Relaxed structures: Y2Pt4InGa

Films of Y2Pt4InGa with (10-10) faces were cut to different thicknesses. Each has the bulk's composition, and bare surfaces. The in-plane lattice was held at the bulk's, and all atoms relaxed.

Y2Pt4InGa (P-3m1), relaxed in r2SCAN+D3(BJ):
{"group": "P-3m1", "cell": {"a": 4.427, "c": 9.033}, "sites": [["Ga", "1b", 0, 0, 0.5], ["In", "1a", 0, 0, 0], ["Pt", "2d", "1/3", "2/3", 0.5818], ["Pt", "2d", "1/3", "2/3", 0.9052], ["Y", "2d", "1/3", "2/3", 0.2547]]}

The (10-10) surface of Y2Pt4InGa (P-3m1), 3.8 Å film, relaxed in r2SCAN:
8
Lattice="4.446 0 0 0 9.094 0 0 0 15.5573" pbc="T T F"
Y 0 2.301 6.615
Pt 0 8.079 6.633
Pt 0 5.415 6.687
In 2.223 0 7.779
Ga 2.223 4.547 7.779
Pt 0 1.015 8.924
Pt 0 3.679 8.87
Y 0 6.793 8.943

The (10-10) surface of Y2Pt4InGa (P-3m1), 3.8 Å film, relaxed in PBEsol:
8
Lattice="4.4295 0 0 0 8.9603 0 0 0 15.5573" pbc="T T F"
Y 0 2.26 6.618
Pt 0 7.974 6.63
Pt 0 5.337 6.685
In 2.215 0 7.779
Ga 2.215 4.48 7.779
Pt 0 0.987 8.928
Pt 0 3.623 8.872
Y 0 6.7 8.94

The (10-10) surface of Y2Pt4InGa (P-3m1), 3.8 Å film, relaxed in r2SCAN+D3(BJ):
8
Lattice="4.4267 0 0 0 9.033 0 0 0 15.5573" pbc="T T F"
Y 0 2.277 6.618
Pt 0 8.032 6.612
Pt 0 5.374 6.677
In 2.213 0 7.779
Ga 2.213 4.516 7.779
Pt 0 1.001 8.945
Pt 0 3.659 8.881
Y 0 6.756 8.939

The (10-10) surface of Y2Pt4InGa (P-3m1), 7.7 Å film, relaxed in r2SCAN:
16
Lattice="4.446 0 0 0 9.094 0 0 0 19.3934" pbc="T T F"
Pt 0 7.946 6.574
Pt 0 5.287 6.722
Y 0 2.336 6.793
In 2.223 9.061 7.493
Ga 2.223 4.662 7.719
Pt 0 0.751 9.083
Pt 0 3.804 9.138
Y 0 6.834 9.122
Y 2.223 2.26 10.272
Pt 2.223 5.29 10.255
Pt 2.223 8.343 10.311
Ga 0 4.432 11.675
In 0 0.033 11.9
Y 2.223 6.758 12.6
Pt 2.223 3.807 12.671
Pt 2.223 1.148 12.819

The (10-10) surface of Y2Pt4InGa (P-3m1), 7.7 Å film, relaxed in PBEsol:
16
Lattice="4.4295 0 0 0 8.9603 0 0 0 19.3934" pbc="T T F"
Pt 0 7.865 6.592
Pt 0 5.23 6.733
Y 0 2.298 6.788
In 2.215 8.921 7.537
Ga 2.215 4.591 7.731
Pt 0 0.749 9.077
Pt 0 3.74 9.127
Y 0 6.732 9.123
Y 2.215 2.228 10.27
Pt 2.215 5.22 10.266
Pt 2.215 8.211 10.316
Ga 0 4.369 11.663
In 0 0.039 11.856
Y 2.215 6.662 12.606
Pt 2.215 3.73 12.661
Pt 2.215 1.095 12.801

The (10-10) surface of Y2Pt4InGa (P-3m1), 7.7 Å film, relaxed in r2SCAN+D3(BJ):
16
Lattice="4.4267 0 0 0 9.033 0 0 0 19.3934" pbc="T T F"
Pt 0 7.905 6.563
Pt 0 5.249 6.715
Y 0 2.311 6.778
In 2.213 9.005 7.502
Ga 2.213 4.617 7.725
Pt 0 0.753 9.087
Pt 0 3.77 9.135
Y 0 6.787 9.11
Y 2.213 2.246 10.283
Pt 2.213 5.263 10.259
Pt 2.213 8.28 10.306
Ga 0 4.416 11.668
In 0 0.028 11.892
Y 2.213 6.722 12.615
Pt 2.213 3.784 12.679
Pt 2.213 1.128 12.831

The (10-10) surface of Y2Pt4InGa (P-3m1), 11.5 Å film, relaxed in r2SCAN:
24
Lattice="4.446 0 0 0 9.094 0 0 0 23.2294" pbc="T T F"
Pt 0 7.931 6.576
Y 0 2.369 6.728
Pt 0 5.275 6.751
In 2.223 9.037 7.499
Ga 2.223 4.627 7.805
Pt 0 0.801 8.982
Pt 0 3.725 9.14
Y 0 6.788 9.11
Y 2.223 2.254 10.323
Pt 2.223 8.292 10.256
Pt 2.223 5.26 10.355
In 0 0 11.615
Ga 0 4.547 11.615
Pt 2.223 3.834 12.874
Y 2.223 6.84 12.906
Pt 2.223 0.802 12.974
Y 0 2.306 14.12
Pt 0 5.369 14.089
Pt 0 8.293 14.247
Ga 2.223 4.467 15.424
In 2.223 0.057 15.73
Pt 0 3.819 16.478
Y 0 6.725 16.501
Pt 0 1.163 16.653

The (10-10) surface of Y2Pt4InGa (P-3m1), 11.5 Å film, relaxed in PBEsol:
24
Lattice="4.4295 0 0 0 8.9603 0 0 0 23.2294" pbc="T T F"
Pt 0 7.84 6.601
Y 0 2.323 6.74
Pt 0 5.208 6.769
In 2.215 8.904 7.537
Ga 2.215 4.559 7.822
Pt 0 0.786 8.996
Pt 0 3.667 9.143
Y 0 6.689 9.12
Y 2.215 2.219 10.324
Pt 2.215 8.161 10.267
Pt 2.215 5.195 10.364
In 0 0 11.615
Ga 0 4.48 11.615
Pt 2.215 3.766 12.865
Y 2.215 6.741 12.905
Pt 2.215 0.799 12.962
Y 0 2.271 14.11
Pt 0 5.293 14.086
Pt 0 8.174 14.234
Ga 2.215 4.401 15.408
In 2.215 0.056 15.693
Pt 0 3.752 16.461
Y 0 6.637 16.49
Pt 0 1.12 16.628

The (10-10) surface of Y2Pt4InGa (P-3m1), 11.5 Å film, relaxed in r2SCAN+D3(BJ):
24
Lattice="4.4267 0 0 0 9.033 0 0 0 23.2294" pbc="T T F"
Pt 0 7.892 6.571
Y 0 2.343 6.725
Pt 0 5.24 6.748
In 2.213 8.982 7.513
Ga 2.213 4.588 7.812
Pt 0 0.797 8.994
Pt 0 3.702 9.143
Y 0 6.744 9.106
Y 2.213 2.241 10.33
Pt 2.213 8.233 10.259
Pt 2.213 5.232 10.359
In 0 0 11.615
Ga 0 4.516 11.615
Pt 2.213 3.801 12.87
Y 2.213 6.792 12.899
Pt 2.213 0.8 12.971
Y 0 2.289 14.123
Pt 0 5.331 14.086
Pt 0 8.236 14.235
Ga 2.213 4.445 15.417
In 2.213 0.051 15.717
Pt 0 3.793 16.481
Y 0 6.69 16.504
Pt 0 1.141 16.659
